Crystal record: LaCoSnN (P4/nmm)

LaCoSnN was built from LaCoGeN (P4/nmm) by replacing Ge by Sn.

Method
VASP relaxed the cell in r2SCAN, with PBE PAW potentials (N, Co, Sn_d, La), a 520 eV cutoff, Gaussian smearing of 0.1 eV. A copy was also relaxed with PBEsol (VASP), the machine-learned potential MACE-MPA-0 and N12 (VASP).

Computing times, on virtual CPUs of a shared Intel Xeon server
Method | k-points | One run
r2SCAN (VASP) | 10×10×4 | not given
PBEsol (VASP) | 10×10×4 | not given
N12 (VASP) | 10×10×4 | not given
MACE-MPA-0 | n/a | under 1 s on 1 CPU
PBEsol+DMFT (w2dynamics) | 10×10×4 | 9 min on 8 CPUs
One run is the wall time to compute the 8-atom cell from scratch, at fixed geometry with those k-points, plus any analysis of its bands, orbitals and charges, which differs between methods. DMFT's k-points and times are for primitive cells, which can have fewer atoms, and one run covers its bands and all the iterations of its loop.

r2SCAN tends to overstate a metal's moments. N12 is a nonseparable gradient functional of the Minnesota family, fitted to molecules and solids. The density of states is a broadened average over interpolated bands, and can be 20% or more from the value at the Fermi level itself. The spins were started parallel, and another order may lie lower.

Structure
The crystal is tetragonal, P4/nmm (No. 129, origin choice 1), with a = 3.935 Å, c = 9.535 Å. Its sites are N 2c (0, 1/2, 0.389); Co 2a (0, 0, 0); Sn 2c (0, 1/2, 0.162); La 2c (1/2, 0, 0.365).

Stability
At 0 K, MACE-MPA-0 finds no imaginary vibration in a supercell of 32 atoms.

Properties
Property | Method and value
Formation energy (eV/atom) | r2SCAN gives −0.637, PBEsol gives −0.628, MACE-MPA-0 gives −0.557
Spin moment per atom (μB) | r2SCAN gives 0.35, PBEsol gives 0.08, N12 gives 0.00
Volume per atom (Å³) | r2SCAN gives 18.45, PBEsol gives 17.64, MACE-MPA-0 gives 18.10
Bulk modulus (GPa) | MACE-MPA-0 gives 97
Density of states at E_F (states/eV per atom) | r2SCAN gives 0.31, PBEsol gives 0.77, N12 gives 0.78

It has no band gap in r2SCAN, and the states at the Fermi level are mainly Co d. The hybrid HSE06 in the program VASP has no result, as it failed a test of convergence. Dynamical mean-field theory (PBEsol+DMFT in w2dynamics; U = 8.1 eV and J = 0.88 eV on Co d; a static U of 6 eV on N p; no 4f states) describes the paramagnet at 600 K. Such results depend on U and J, and some true Mott insulators stay metals. The paramagnet is a Fermi liquid. It has a mass enhancement of 1.8 and no large unscreened d moment.